Magnetic moments of W5Re12Fe12 (I-43m)

The starting structure is that of Mo5Re24 (I-43m), with the Re on one of its sites replaced by Fe, and Mo replaced by W.

Method
VASP relaxed the atoms and the lattice in PBE, with PBE PAW potentials (Fe_pv, W_sv, Re), a 520 eV cutoff, Gaussian smearing of 0.1 eV and 4×4×4 k-points along the computed cell's own vectors. The spins are collinear and spin–orbit coupling is left out, so no moment has an orbital part. An atom's moment is the part within a sphere round it, so the atoms' moments needn't add up to the cell's. In a test, such moments on V to Ni lay typically 0.2 to 0.4 μB from measured ordered moments. In a test, a search of spin orders like the one below ended with antiparallel spins for three in four known antiferromagnets, and with parallel ones for seven in eight ferromagnets.

Computing times, on virtual CPUs of a shared Intel Xeon server
Method | k-points | Work | Runs | Total CPU time
PBE (VASP) | 4×4×4 | 1 cell of 29 atoms, relaxed | 5 | 7.9 h
A total includes any relaxation, mostly from another method's geometry, and further runs for band edges, spin states, other properties or references, whose cells and meshes can differ.

The PBE formation energy is against the pure elements, each relaxed by the same method, and has no fitted corrections. In a test on known compounds, such values lay typically 0.05 eV per atom from measured enthalpies, and over 0.18 in one case of ten.

Structure
The crystal is cubic (I-43m). Its 29-atom cell in JSON:
{"lattice_angstrom": [[-4.6554, 4.6554, 4.6554], [4.6554, -4.6554, 4.6554], [4.6554, 4.6554, -4.6554]], "species": ["Fe", "Fe", "Fe", "Fe", "Fe", "Fe", "Fe", "Fe", "Fe", "Fe", "Fe", "Fe", "W", "W", "W", "W", "W", "Re", "Re", "Re", "Re", "Re", "Re", "Re", "Re", "Re", "Re", "Re", "Re"], "fractional": [[0.4017, 0.7199, 0.4017], [0.3182, 0.0, 0.5983], [0.5983, 0.0, 0.3182], [0.3182, 0.5983, 0.0], [0.6818, 0.6818, 0.2801], [0.2801, 0.6818, 0.6818], [0.0, 0.5983, 0.3182], [0.0, 0.3182, 0.5983], [0.5983, 0.3182, 0.0], [0.4017, 0.4017, 0.7199], [0.7199, 0.4017, 0.4017], [0.6818, 0.2801, 0.6818], [0.0, 0.0, 0.0], [0.6439, 0.6439, 0.6439], [0.0, 0.0, 0.3561], [0.3561, 0.0, 0.0], [0.0, 0.3561, 0.0], [0.3876, 0.1883, 0.3876], [0.8008, 0.0, 0.6124], [0.6124, 0.0, 0.8008], [0.8008, 0.6124, 0.0], [0.1992, 0.1992, 0.8117], [0.8117, 0.1992, 0.1992], [0.0, 0.6124, 0.8008], [0.0, 0.8008, 0.6124], [0.6124, 0.8008, 0.0], [0.3876, 0.3876, 0.1883], [0.1883, 0.3876, 0.3876], [0.1992, 0.8117, 0.1992]]}

Spin moments in μB, in the same order of atoms:
PBE: 1.86 1.86 1.86 1.86 1.86 1.86 1.86 1.86 1.86 1.86 1.86 1.86 −0.10 0.02 0.02 0.02 0.02 −0.14 −0.14 −0.14 −0.14 −0.14 −0.14 −0.14 −0.14 −0.14 −0.14 −0.14 −0.14

Results
Net spin moment of the 29-atom cell: PBE gives 20.47 μB
Formation energy: PBE gives 0.110 eV/atom
Volume: PBE gives 13.92 Å³ per atom

In PBE the state given has parallel spins, and no gap or one of under 0.1 eV. Its spins started with sizes of 3 μB on Fe. The crystal was first relaxed from a start with parallel spins, and two other patterns of signs were then tried at that geometry. The first state is the one given. The nearest other had antiparallel spins that don't cancel, with a net moment of 17.72 μB for this cell, and lay 10 meV per atom of Fe above it. An order that wasn't tried may lie lower. The relaxation kept the symmetry of the atoms and their starting spins. Any distortions of under 0.02 Å were then averaged out.

As the formation energy is positive, the crystal is unstable against its elements in this method.